Relaxed structures: Mg2Pt4Pd2B

Films of Mg2Pt4Pd2B with (101) faces were cut to different thicknesses. Each has the bulk's composition, and bare surfaces. Indices refer to the conventional cell of the ordered crystal (I4/mmm). On the cubic axes of the simpler crystal in which Pd and Pt aren't told apart, (101) is of the type {111}. The in-plane lattice was held at the bulk's, and all atoms relaxed.

Mg2Pt4Pd2B (I4/mmm), relaxed in r2SCAN+rVV10:
{"group": "I4/mmm", "cell": {"a": 5.635, "c": 8.197}, "sites": [["B", "2a", 0, 0, 0], ["Mg", "4d", 0, 0.5, 0.25], ["Pd", "4e", 0, 0, 0.2556], ["Pt", "8h", 0.2415, 0.2415, 0.5]]}

The (101) surface of Mg2Pt4Pd2B (I4/mmm), 4.6 Å film, relaxed in r2SCAN:
9
Lattice="5.6528 0 0 -2.8264 4.9935 0 0 0 15.3992" pbc="T T F"
Pd 0 4.891 6.401
Pt 1.451 2.314 6.5
Pt 4.202 2.314 6.5
Mg 2.826 4.87 6.65
B 0 3.213 7.7
Mg 2.826 1.556 8.75
Pt -1.451 4.111 8.899
Pt 1.451 4.111 8.899
Pd 0 1.534 8.998

The (101) surface of Mg2Pt4Pd2B (I4/mmm), 4.6 Å film, relaxed in PBEsol:
9
Lattice="5.6298 0 0 -2.8149 4.9662 0 0 0 15.3992" pbc="T T F"
Pd 0 4.875 6.434
Pt 1.455 2.301 6.518
Pt 4.175 2.301 6.518
Mg 2.815 4.842 6.607
B 0 3.195 7.7
Mg 2.815 1.549 8.793
Pt -1.455 4.089 8.882
Pt 1.455 4.089 8.882
Pd 0 1.515 8.965

The (101) surface of Mg2Pt4Pd2B (I4/mmm), 4.6 Å film, relaxed in r2SCAN+rVV10:
9
Lattice="5.6352 0 0 -2.8176 4.9736 0 0 0 15.3992" pbc="T T F"
Pd 0 4.87 6.402
Pt 1.449 2.301 6.504
Pt 4.186 2.301 6.504
Mg 2.818 4.846 6.635
B 0 3.2 7.7
Mg 2.818 1.554 8.764
Pt -1.449 4.099 8.895
Pt 1.449 4.099 8.895
Pd 0 1.53 8.997

The (101) surface of Mg2Pt4Pd2B (I4/mmm), 9.3 Å film, relaxed in r2SCAN:
18
Lattice="5.6528 0 0 -2.8264 4.9935 0 0 0 20.0375" pbc="T T F"
Pd 0 4.922 6.428
Mg 2.826 4.879 6.523
Pt 1.488 2.324 6.556
Pt 4.165 2.324 6.556
B 0 3.227 7.637
Mg 2.826 1.51 8.822
Pd 0 1.508 8.917
Pt -1.447 4.069 8.884
Pt 1.447 4.069 8.884
Pd 2.826 3.137 11.12
Pt 1.379 0.576 11.153
Pt 4.273 0.576 11.153
Mg 0 3.135 11.215
B 2.826 1.418 12.401
Pt 1.339 2.321 13.481
Pt 4.314 2.321 13.481
Mg 2.826 4.759 13.514
Pd 0 4.716 13.609

The (101) surface of Mg2Pt4Pd2B (I4/mmm), 9.3 Å film, relaxed in PBEsol:
18
Lattice="5.6298 0 0 -2.8149 4.9662 0 0 0 20.0375" pbc="T T F"
Pd 0 4.901 6.469
Mg 2.815 4.851 6.512
Pt 1.484 2.312 6.567
Pt 4.146 2.312 6.567
B 0 3.202 7.655
Mg 2.815 1.504 8.84
Pd 0 1.489 8.91
Pt -1.446 4.042 8.893
Pt 1.446 4.042 8.893
Pt 1.369 0.578 11.145
Pt 4.261 0.578 11.145
Pd 2.815 3.131 11.127
Mg 0 3.115 11.197
B 2.815 1.418 12.383
Pt 1.331 2.308 13.471
Pt 4.299 2.308 13.471
Mg 2.815 4.735 13.526
Pd 0 4.685 13.568

The (101) surface of Mg2Pt4Pd2B (I4/mmm), 9.3 Å film, relaxed in r2SCAN+rVV10:
18
Lattice="5.6352 0 0 -2.8176 4.9736 0 0 0 20.0375" pbc="T T F"
Pd 0 4.896 6.434
Mg 2.818 4.852 6.515
Pt 1.484 2.306 6.567
Pt 4.151 2.306 6.567
B 0 3.211 7.644
Mg 2.818 1.503 8.831
Pd 0 1.501 8.923
Pt -1.444 4.054 8.887
Pt 1.444 4.054 8.887
Pd 2.818 3.126 11.115
Pt 1.374 0.573 11.151
Pt 4.262 0.573 11.151
Mg 0 3.123 11.207
B 2.818 1.415 12.394
Pt 1.333 2.32 13.471
Pt 4.302 2.32 13.471
Mg 2.818 4.748 13.522
Pd 0 4.704 13.604

The (101) surface of Mg2Pt4Pd2B (I4/mmm), 13.9 Å film, relaxed in r2SCAN:
27
Lattice="5.6528 0 0 -2.8264 4.9935 0 0 0 24.6759" pbc="T T F"
Pd 0 4.936 6.43
Pt 1.484 2.338 6.545
Pt 4.169 2.338 6.545
Mg 2.826 4.884 6.518
B 0 3.241 7.632
Mg 2.826 1.516 8.822
Pd 0 1.503 8.884
Pt -1.451 4.071 8.884
Pt 1.451 4.071 8.884
Pt 1.368 0.603 11.144
Pt 4.285 0.603 11.144
Pd 2.826 3.16 11.131
Mg 0 3.132 11.178
B 2.826 1.432 12.338
Pt 1.368 2.261 13.532
Pt 4.285 2.261 13.532
Pd 0 4.697 13.545
Mg 2.826 4.726 13.498
Pd 0 1.362 15.791
Pt -1.376 3.787 15.792
Pt 1.376 3.787 15.792
Mg 2.826 1.348 15.854
B 2.826 4.617 17.044
Pt 1.484 0.526 18.131
Pt 4.169 0.526 18.131
Pd 2.826 2.921 18.245
Mg 0 2.974 18.157

The (101) surface of Mg2Pt4Pd2B (I4/mmm), 13.9 Å film, relaxed in PBEsol:
27
Lattice="5.6298 0 0 -2.8149 4.9662 0 0 0 24.6759" pbc="T T F"
Pd 0 4.913 6.483
Mg 2.815 4.855 6.518
Pt 1.48 2.323 6.566
Pt 4.15 2.323 6.566
B 0 3.21 7.662
Mg 2.815 1.507 8.847
Pd 0 1.483 8.894
Pt -1.45 4.041 8.902
Pt 1.45 4.041 8.902
Pt 1.36 0.598 11.146
Pt 4.27 0.598 11.146
Pd 2.815 3.144 11.142
Mg 0 3.112 11.179
B 2.815 1.424 12.338
Pt 1.36 2.251 13.53
Pt 4.27 2.251 13.53
Pd 0 4.671 13.534
Mg 2.815 4.703 13.497
Mg 2.815 1.342 15.829
Pd 0 1.365 15.782
Pt -1.365 3.774 15.774
Pt 1.365 3.774 15.774
B 2.815 4.604 17.014
Pt 1.48 0.526 18.11
Pt 4.15 0.526 18.11
Pd 2.815 2.902 18.193
Mg 0 2.96 18.158

The (101) surface of Mg2Pt4Pd2B (I4/mmm), 13.9 Å film, relaxed in r2SCAN+rVV10:
27
Lattice="5.6352 0 0 -2.8176 4.9736 0 0 0 24.6759" pbc="T T F"
Pd 0 4.911 6.445
Mg 2.818 4.858 6.52
Pt 1.481 2.321 6.562
Pt 4.155 2.321 6.562
B 0 3.224 7.647
Mg 2.818 1.508 8.837
Pd 0 1.494 8.897
Pt -1.447 4.053 8.895
Pt 1.447 4.053 8.895
Pt 1.362 0.598 11.147
Pt 4.273 0.598 11.147
Pd 2.818 3.147 11.134
Mg 0 3.119 11.181
B 2.818 1.426 12.338
Pt 1.363 2.254 13.529
Pt 4.273 2.254 13.529
Pd 0 4.679 13.542
Mg 2.818 4.708 13.495
Mg 2.818 1.344 15.839
Pd 0 1.359 15.779
Pt -1.37 3.773 15.781
Pt 1.37 3.773 15.781
B 2.818 4.603 17.029
Pt 1.481 0.532 18.114
Pt 4.155 0.532 18.114
Pd 2.818 2.916 18.231
Mg 0 2.969 18.156

The (101) surface of Mg2Pt4Pd2B (I4/mmm), 18.6 Å film, relaxed in r2SCAN:
36
Lattice="5.6528 0 0 -2.8264 4.9935 0 0 0 29.3143" pbc="T T F"
Pd 0 4.932 6.427
Pt 1.483 2.333 6.541
Pt 4.17 2.333 6.541
Mg 2.826 4.878 6.517
B 0 3.235 7.627
Mg 2.826 1.511 8.823
Pd 0 1.496 8.878
Pt -1.451 4.064 8.877
Pt 1.451 4.064 8.877
Pt 1.368 0.602 11.138
Pt 4.285 0.602 11.138
Pd 2.826 3.165 11.128
Mg 0 3.128 11.176
B 2.826 1.439 12.333
Pt 1.366 2.264 13.529
Pt 4.287 2.264 13.529
Pd 0 4.697 13.522
Mg 2.826 4.729 13.501
Mg 2.826 1.348 15.814
Pd 0 1.38 15.792
Pt -1.366 3.812 15.786
Pt 1.366 3.812 15.786
B 2.826 4.638 16.981
Mg 0 2.949 18.139
Pt 1.458 0.481 18.177
Pt 4.195 0.481 18.177
Pd 2.826 2.912 18.187
Pt 1.451 2.013 20.437
Pt 4.202 2.013 20.437
Pd 0 4.58 20.437
Mg 2.826 4.566 20.492
B 0 2.841 21.687
Mg 2.826 1.199 22.797
Pt -1.483 3.744 22.773
Pt 1.483 3.744 22.773
Pd 0 1.145 22.887

The (101) surface of Mg2Pt4Pd2B (I4/mmm), 18.6 Å film, relaxed in PBEsol:
36
Lattice="5.6298 0 0 -2.8149 4.9662 0 0 0 29.3143" pbc="T T F"
Mg 2.815 4.85 6.525
Pd 0 4.909 6.49
Pt 1.48 2.318 6.571
Pt 4.15 2.318 6.571
B 0 3.205 7.666
Pd 0 1.478 8.898
Mg 2.815 1.501 8.857
Pt -1.451 4.034 8.904
Pt 1.451 4.034 8.904
Pt 1.36 0.594 11.149
Pt 4.27 0.594 11.149
Pd 2.815 3.144 11.147
Mg 0 3.106 11.187
B 2.815 1.428 12.343
Pt 1.358 2.251 13.537
Pt 4.271 2.251 13.537
Pd 0 4.669 13.526
Mg 2.815 4.702 13.505
Mg 2.815 1.341 15.81
Pd 0 1.375 15.788
Pt -1.358 3.793 15.778
Pt 1.358 3.793 15.778
B 2.815 4.616 16.972
Mg 0 2.937 18.127
Pt 1.455 0.483 18.165
Pt 4.175 0.483 18.165
Pd 2.815 2.899 18.168
Pt 1.451 2.009 20.41
Pt 4.179 2.009 20.41
Pd 0 4.566 20.416
Mg 2.815 4.543 20.457
B 0 2.839 21.648
Pt -1.48 3.726 22.743
Pt 1.48 3.726 22.743
Pd 0 1.135 22.824
Mg 2.815 1.194 22.789

The (101) surface of Mg2Pt4Pd2B (I4/mmm), 18.6 Å film, relaxed in r2SCAN+rVV10:
36
Lattice="5.6352 0 0 -2.8176 4.9736 0 0 0 29.3143" pbc="T T F"
Pd 0 4.909 6.45
Mg 2.818 4.854 6.526
Pt 1.48 2.318 6.565
Pt 4.155 2.318 6.565
B 0 3.22 7.649
Mg 2.818 1.503 8.844
Pd 0 1.488 8.897
Pt -1.448 4.046 8.896
Pt 1.448 4.046 8.896
Pt 1.363 0.597 11.148
Pt 4.273 0.597 11.148
Pd 2.818 3.15 11.138
Mg 0 3.114 11.186
B 2.818 1.432 12.34
Pt 1.361 2.255 13.533
Pt 4.274 2.255 13.533
Pd 0 4.677 13.527
Mg 2.818 4.709 13.504
Mg 2.818 1.343 15.81
Pd 0 1.375 15.788
Pt -1.361 3.797 15.781
Pt 1.361 3.797 15.781
B 2.818 4.621 16.974
Mg 0 2.939 18.129
Pt 1.455 0.482 18.166
Pt 4.18 0.482 18.166
Pd 2.818 2.902 18.176
Pt 1.448 2.006 20.419
Pt 4.187 2.006 20.419
Pd 0 4.564 20.417
Mg 2.818 4.549 20.47
B 0 2.833 21.665
Pt -1.48 3.735 22.749
Pt 1.48 3.735 22.749
Mg 2.818 1.199 22.788
Pd 0 1.144 22.865
